Relaxed structures: BN

Biaxial strain was applied to BN in the (111) plane. Positive strain is tensile. The atoms and the rest of the lattice relaxed, so that the only stress is the imposed one.

BN (F-43m), relaxed in BLYP+D3(BJ) (SIESTA):
{"group": "F-43m", "cell": {"a": 3.637}, "sites": [["B", "4a", 0, 0, 0], ["N", "4d", 0.25, 0.25, 0.75]]}

BN (F-43m), -1% biaxial strain in the (111) plane, relaxed in r2SCAN (VASP):
{"group": "R3m", "cell": {"a": 2.529, "c": 6.268}, "sites": [["B", "3a", 0, 0, 0.0001], ["N", "3a", 0, 0, 0.2499]]}

BN (F-43m), -1% biaxial strain in the (111) plane, relaxed in LDA (ABINIT):
{"group": "R3m", "cell": {"a": 2.507, "c": 6.213}, "sites": [["B", "3a", 0, 0, 0.9999], ["N", "3a", 0, 0, 0.7501]]}

BN (F-43m), -1% biaxial strain in the (111) plane, relaxed in BLYP+D3(BJ) (SIESTA):
{"group": "R3m", "cell": {"a": 2.546, "c": 6.309}, "sites": [["B", "3a", 0, 0, 0.0001], ["N", "3a", 0, 0, 0.2499]]}

BN (F-43m), -0.5% biaxial strain in the (111) plane, relaxed in r2SCAN (VASP):
{"group": "R3m", "cell": {"a": 2.542, "c": 6.263}, "sites": [["B", "3a", 0, 0, 0], ["N", "3a", 0, 0, 0.75]]}

BN (F-43m), -0.5% biaxial strain in the (111) plane, relaxed in LDA (ABINIT):
{"group": "R3m", "cell": {"a": 2.52, "c": 6.208}, "sites": [["B", "3a", 0, 0, 0.0001], ["N", "3a", 0, 0, 0.2499]]}

BN (F-43m), -0.5% biaxial strain in the (111) plane, relaxed in BLYP+D3(BJ) (SIESTA):
{"group": "R3m", "cell": {"a": 2.559, "c": 6.305}, "sites": [["B", "3a", 0, 0, 0.0001], ["N", "3a", 0, 0, 0.2499]]}

BN (F-43m), +0.5% biaxial strain in the (111) plane, relaxed in r2SCAN (VASP):
{"group": "R3m", "cell": {"a": 2.568, "c": 6.253}, "sites": [["B", "3a", 0, 0, 0], ["N", "3a", 0, 0, 0.75]]}

BN (F-43m), +0.5% biaxial strain in the (111) plane, relaxed in LDA (ABINIT):
{"group": "R3m", "cell": {"a": 2.545, "c": 6.199}, "sites": [["B", "3a", 0, 0, 0.0001], ["N", "3a", 0, 0, 0.7499]]}

BN (F-43m), +0.5% biaxial strain in the (111) plane, relaxed in BLYP+D3(BJ) (SIESTA):
{"group": "R3m", "cell": {"a": 2.585, "c": 6.296}, "sites": [["B", "3a", 0, 0, 0], ["N", "3a", 0, 0, 0.75]]}

BN (F-43m), +1% biaxial strain in the (111) plane, relaxed in r2SCAN (VASP):
{"group": "R3m", "cell": {"a": 2.581, "c": 6.248}, "sites": [["B", "3a", 0, 0, 0], ["N", "3a", 0, 0, 0.75]]}

BN (F-43m), +1% biaxial strain in the (111) plane, relaxed in LDA (ABINIT):
{"group": "R3m", "cell": {"a": 2.558, "c": 6.194}, "sites": [["B", "3a", 0, 0, 0.0001], ["N", "3a", 0, 0, 0.7499]]}

BN (F-43m), +1% biaxial strain in the (111) plane, relaxed in BLYP+D3(BJ) (SIESTA):
{"group": "R3m", "cell": {"a": 2.598, "c": 6.291}, "sites": [["B", "3a", 0, 0, 0.0001], ["N", "3a", 0, 0, 0.7499]]}

BN (F-43m), +1% biaxial strain in the (111) plane, other dimensions held, relaxed in r2SCAN (VASP):
{"group": "R3m", "cell": {"a": 2.581, "c": 6.258}, "sites": [["B", "3a", 0, 0, 0], ["N", "3a", 0, 0, 0.75]]}

BN (F-43m), +1% biaxial strain in the (111) plane, other dimensions held, relaxed in LDA (ABINIT):
{"group": "R3m", "cell": {"a": 2.558, "c": 6.204}, "sites": [["B", "3a", 0, 0, 0.0001], ["N", "3a", 0, 0, 0.7499]]}

BN (F-43m), +1% biaxial strain in the (111) plane, other dimensions held, relaxed in BLYP+D3(BJ) (SIESTA):
{"group": "R3m", "cell": {"a": 2.598, "c": 6.3}, "sites": [["B", "3a", 0, 0, 0.0001], ["N", "3a", 0, 0, 0.7499]]}
